Relaxed structures: InSbSTe2

In InSbSTe2, every In atom was replaced by Sc or As. Each began in the structure of InSbSTe2, and the atoms and the lattice relaxed within its symmetry.

InSbSTe2 (Cm), relaxed in MS1 (VASP) (doubtful: it relaxed to a cell whose proportions differ from the given one's by over 8%):
{"group": "Cm", "cell": {"a": 20.2, "b": 4.114, "c": 7.278, "beta": 91.25}, "sites": [["In", "2a", 0.2806, 0.5, 0.5928], ["In", "2a", 0.3926, 0.5, 0.3244], ["S", "2a", 0.0559, 0.5, 0.1798], ["S", "2a", 0.2378, 0.5, 0.9342], ["Sb", "2a", 0.3003, 0, 0.0846], ["Sb", "2a", 0.3972, 0, 0.7978], ["Te", "2a", 0.0974, 0, 0.7089], ["Te", "2a", 0.196, 0, 0.435], ["Te", "2a", 0.4801, 0.5, 0.9725], ["Te", "2a", 0.4874, 0, 0.4452]]}

InSbSTe2 (Cm), relaxed in vdW-DF-C09 (SIESTA):
{"group": "Cm", "cell": {"a": 18.769, "b": 4.242, "c": 7.179, "beta": 97.16}, "sites": [["In", "2a", 0.2791, 0.5, 0.5964], ["In", "2a", 0.392, 0.5, 0.3134], ["S", "2a", 0.0713, 0.5, 0.1984], ["S", "2a", 0.211, 0.5, 0.9198], ["Sb", "2a", 0.2933, 0, 0.0768], ["Sb", "2a", 0.3923, 0, 0.785], ["Te", "2a", 0.1119, 0, 0.7311], ["Te", "2a", 0.1902, 0, 0.401], ["Te", "2a", 0.4857, 0.5, 0.9864], ["Te", "2a", 0.4982, 0, 0.4666]]}

ScSbSTe2 (Cm), unstable to distortion according to a learned potential, relaxed in PBEsol (VASP):
{"group": "Cm", "cell": {"a": 18.452, "b": 3.931, "c": 7.94, "beta": 93.2}, "sites": [["S", "2a", 0.015, 0.5, 0.0858], ["S", "2a", 0.2249, 0.5, 0.9729], ["Sb", "2a", 0.3046, 0, 0.0756], ["Sb", "2a", 0.3565, 0, 0.6734], ["Sc", "2a", 0.2236, 0.5, 0.64], ["Sc", "2a", 0.4737, 0.5, 0.5862], ["Te", "2a", 0.0506, 0.5, 0.395], ["Te", "2a", 0.1174, 0, 0.7424], ["Te", "2a", 0.2221, 0, 0.3727], ["Te", "2a", 0.4366, 0.5, 0.931]]}

AsSbSTe2 (Cm), relaxed in vdW-DF-C09 (SIESTA):
{"group": "Cm", "cell": {"a": 18.121, "b": 4.082, "c": 7.422, "beta": 97.86}, "sites": [["As", "2a", 0.2952, 0.5, 0.5491], ["As", "2a", 0.3858, 0.5, 0.311], ["S", "2a", 0.0807, 0.5, 0.2366], ["S", "2a", 0.2099, 0.5, 0.9392], ["Sb", "2a", 0.2911, 0, 0.0764], ["Sb", "2a", 0.3881, 0, 0.7911], ["Te", "2a", 0.1003, 0, 0.7146], ["Te", "2a", 0.1947, 0, 0.4098], ["Te", "2a", 0.4877, 0.5, 0.9795], ["Te", "2a", 0.4915, 0, 0.4678]]}

AsSbSTe2 (Cm), held on the lattice of InSbSTe2, relaxed in PBEsol (VASP):
{"group": "Cm", "cell": {"a": 18.679, "b": 4.21, "c": 7.133, "beta": 97.21}, "sites": [["As", "2a", 0.1127, 0, 0.6847], ["As", "2a", 0.2045, 0, 0.4459], ["S", "2a", 0.279, 0, 0.0539], ["S", "2a", 0.4262, 0, 0.7731], ["Sb", "2a", 0.1124, 0.5, 0.2141], ["Sb", "2a", 0.2071, 0.5, 0.9188], ["Te", "2a", 0.009, 0.5, 0.5403], ["Te", "2a", 0.0183, 0, 0.0309], ["Te", "2a", 0.3005, 0.5, 0.5763], ["Te", "2a", 0.4051, 0.5, 0.2869]]}

AsSbSTe2 (Cm), held on the lattice of InSbSTe2, relaxed in MS1 (VASP) (doubtful: it relaxed to a cell whose proportions differ from the given one's by over 8%):
{"group": "Cm", "cell": {"a": 20.195, "b": 4.115, "c": 7.275, "beta": 91.28}, "sites": [["As", "2a", 0.3111, 0.5, 0.57], ["As", "2a", 0.3911, 0.5, 0.3068], ["S", "2a", 0.0519, 0.5, 0.1822], ["S", "2a", 0.2342, 0.5, 0.991], ["Sb", "2a", 0.2987, 0, 0.1094], ["Sb", "2a", 0.3866, 0, 0.7899], ["Te", "2a", 0.0725, 0, 0.6666], ["Te", "2a", 0.2239, 0, 0.4845], ["Te", "2a", 0.4754, 0.5, 0.9408], ["Te", "2a", 0.4795, 0, 0.4338]]}

AsSbSTe2 (Cm), held on the lattice of InSbSTe2, relaxed in vdW-DF-C09 (SIESTA):
{"group": "Cm", "cell": {"a": 18.759, "b": 4.241, "c": 7.186, "beta": 97.11}, "sites": [["As", "2a", 0.2926, 0.5, 0.5561], ["As", "2a", 0.3859, 0.5, 0.3174], ["S", "2a", 0.0799, 0.5, 0.2258], ["S", "2a", 0.2168, 0.5, 0.943], ["Sb", "2a", 0.2924, 0, 0.0785], ["Sb", "2a", 0.3888, 0, 0.786], ["Te", "2a", 0.0969, 0, 0.716], ["Te", "2a", 0.1962, 0, 0.4153], ["Te", "2a", 0.4829, 0.5, 0.9751], ["Te", "2a", 0.4927, 0, 0.4617]]}
